Relaxed structures: ZrTi2AgN

In ZrTi2AgN, a fraction x of the Ag atoms was replaced by Cu. Every composition used one cell of 10 atoms with 2 of these sites, and the atoms and the lattice relaxed.

ZrTi2AgN (P4/mmm), relaxed in vdW-DF3-opt2 (Quantum ESPRESSO):
{"group": "P4/mmm", "cell": {"a": 4.141, "c": 4.439}, "sites": [["Ag", "1c", 0.5, 0.5, 0], ["N", "1b", 0, 0, 0.5], ["Ti", "2e", 0, 0.5, 0.5], ["Zr", "1a", 0, 0, 0]]}

Zr2Ti4CuAgN2 (I4/mmm), unstable to distortion according to a learned potential, relaxed in PBEsol (our DFT code):
{"group": "I4/mmm", "cell": {"a": 5.778, "c": 8.79}, "sites": [["Ag", "2b", 0, 0, 0.5], ["Cu", "2a", 0, 0, 0], ["N", "4d", 0, 0.5, 0.25], ["Ti", "8f", 0.25, 0.25, 0.25], ["Zr", "4c", 0, 0.5, 0]]}

Zr2Ti4CuAgN2 (I4/mmm), unstable to distortion according to a learned potential, relaxed in vdW-DF3-opt2 (Quantum ESPRESSO):
{"group": "I4/mmm", "cell": {"a": 5.804, "c": 8.834}, "sites": [["Ag", "2b", 0, 0, 0.5], ["Cu", "2a", 0, 0, 0], ["N", "4d", 0, 0.5, 0.25], ["Ti", "8f", 0.25, 0.25, 0.25], ["Zr", "4c", 0, 0.5, 0]]}

Zr2Ti4CuAgN2 (I4/mmm), unstable to distortion according to a learned potential, relaxed in r2SCAN+D3(BJ)+SOC (our DFT code):
{"group": "I4/mmm", "cell": {"a": 5.793, "c": 8.803}, "sites": [["Ag", "2b", 0, 0, 0.5], ["Cu", "2a", 0, 0, 0], ["N", "4d", 0, 0.5, 0.25], ["Ti", "8f", 0.25, 0.25, 0.25], ["Zr", "4c", 0, 0.5, 0]]}

Zr2Ti4CuAgN2 (I4/mmm), unstable to distortion according to a learned potential, relaxed in HSE06 (our DFT code):
{"group": "I4/mmm", "cell": {"a": 5.813, "c": 8.808}, "sites": [["Ag", "2b", 0, 0, 0.5], ["Cu", "2a", 0, 0, 0], ["N", "4d", 0, 0.5, 0.25], ["Ti", "8f", 0.25, 0.25, 0.25], ["Zr", "4c", 0, 0.5, 0]]}

ZrTi2CuN (P4/mmm), relaxed in PBEsol (our DFT code):
{"group": "P4/mmm", "cell": {"a": 4.048, "c": 4.372}, "sites": [["Cu", "1c", 0.5, 0.5, 0], ["N", "1b", 0, 0, 0.5], ["Ti", "2e", 0, 0.5, 0.5], ["Zr", "1a", 0, 0, 0]]}

ZrTi2CuN (P4/mmm), relaxed in vdW-DF3-opt2 (Quantum ESPRESSO):
{"group": "P4/mmm", "cell": {"a": 4.064, "c": 4.392}, "sites": [["Cu", "1c", 0.5, 0.5, 0], ["N", "1b", 0, 0, 0.5], ["Ti", "2e", 0, 0.5, 0.5], ["Zr", "1a", 0, 0, 0]]}

ZrTi2CuN (P4/mmm), relaxed in HSE06 (our DFT code):
{"group": "P4/mmm", "cell": {"a": 4.073, "c": 4.383}, "sites": [["Cu", "1c", 0.5, 0.5, 0], ["N", "1b", 0, 0, 0.5], ["Ti", "2e", 0, 0.5, 0.5], ["Zr", "1a", 0, 0, 0]]}
